Computed properties of Sc2In2Al3N7 (R-3m)

The starting structure is that of ScN (Fm-3m), with 3/7 of the Sc replaced by Al and 2/7 of the Sc replaced by In in one ordered arrangement.

r2SCAN: meta-GGA DFT (VASP), gave the structure
PET-OMAD-S: machine-learned potential, relaxed for itself

Computing times, on virtual CPUs of a shared Intel Xeon server
Method | k-points | One run
r2SCAN (VASP) | 10×10×10 | 4.3 min on 8 CPUs
TASK (VASP) | 10×10×10 | 7.3 min on 6 CPUs
HSE06 (VASP) | 4×4×4 | 33 min on 16 CPUs
PET-OMAD-S | n/a | under 1 s on 1 CPU
One run is the wall time to compute the 14-atom cell from scratch, at fixed geometry with those k-points, plus any analysis of its bands, orbitals and charges, which differs between methods. Semilocal runs correct the energies, forces and stresses of HSE06 (VASP) for a coarse k-mesh, and a single run's time leaves them out.

Property | r2SCAN | PET-OMAD-S
Formation energy (eV/atom) | −1.122 | −1.034
Bulk modulus (GPa) | n/a | 218

LMBJ in the program VASP has no result, as it failed a test of convergence.

At 0 K, PET-OMAD-S finds no imaginary vibration in a supercell of 56 atoms.

data_Sc2In2Al3N7
_symmetry_space_group_name_H-M 'R-3m'
_symmetry_Int_Tables_number 166
_cell_length_a 3.09
_cell_length_b 3.09
_cell_length_c 53.014
_cell_angle_alpha 90
_cell_angle_beta 90
_cell_angle_gamma 120
loop_
_atom_site_label
_atom_site_fract_x
_atom_site_fract_y
_atom_site_fract_z
N1 0 0 0.3546
N2 0 0 0.0705
N3 0 0 0.2092
N4 0 0 0.5
Al1 0 0 0
Al2 0 0 0.1449
Sc1 0 0 0.2871
In1 0 0 0.4303

Sc has 6 N at 2.20 to 2.22 Å; Al has 6 N at 2.10 to 2.12 Å; In has 6 N at 2.27 to 2.29 Å.